Sn2Ge3C7 (P3m1)

Sn2Ge3C7 was modelled from Sn2Ge3Si7 (P3m1; itself made from Si by substitution) by replacing Si by C.

We optimised the atoms and lattice with plane-wave r2SCAN in VASP, keeping the symmetry. For comparison we relaxed it with PBEsol (GPAW) and the machine-learned potential SevenNet-0.

Computing times, on virtual CPUs of a shared Intel Xeon server
Method | k-points | One run
r2SCAN (VASP) | 10×10×2 | not given
r2SCAN (GPAW) | 10×10×2 | 6.4 min on 8 CPUs
PBEsol (GPAW) | 10×10×2 | 2.7 min on 2 CPUs
rSCAN (VASP) | 10×10×2 | not given
SevenNet-0 | n/a | under 1 s on 1 CPU
One run is the wall time to compute the 12-atom cell from scratch, at fixed geometry with those k-points, plus any analysis of its bands, orbitals and charges, which differs between methods.

An atom moved by 1.2 Å as the cell relaxed, so its bonds may not be those that it was built with. The cell's proportions changed by 26% as it relaxed. A machine-learned potential finds that this structure, once disturbed, distorts and gains at least 302 meV per atom. The formation energy's elemental references include diamond-cubic C. The density of states is a broadened average over interpolated bands, and can be 20% or more from the value at the Fermi level itself.

Trigonal, P3m1 (No. 156), with a = 3.048 Å, c = 19.115 Å
C 1b (1/3, 2/3, 0.7609), 1b (1/3, 2/3, 0.6825), 1a (0, 0, 0.6501), 1a (0, 0, 0.5737), 1b (1/3, 2/3, 0.4015), 1a (0, 0, 0.3766), 1b (1/3, 2/3, 0.9701)
Ge 1a (0, 0, 0.9333), 1a (0, 0, 0.8035), 1b (1/3, 2/3, 0.0754)
Sn 1b (1/3, 2/3, 0.5171), 1a (0, 0, 0.2552)

At 0 K, SevenNet-0 finds it unstable, with imaginary vibration in a supercell of 48 atoms (down to 331i cm⁻¹). In r2SCAN it is unstable against its elements.

Formation energy (eV/atom): r2SCAN gives 1.022, PBEsol gives 0.998, SevenNet-0 gives 0.988
Volume per atom (Å³): r2SCAN gives 12.82, PBEsol gives 12.52, SevenNet-0 gives 12.53
Bulk modulus (GPa): SevenNet-0 gives 80
Density of states within 0.4 eV of E_F (states/eV per atom): r2SCAN gives 0.11, PBEsol gives 0.13

It has no band gap in r2SCAN, and the states at the Fermi level are mainly C p and Sn p.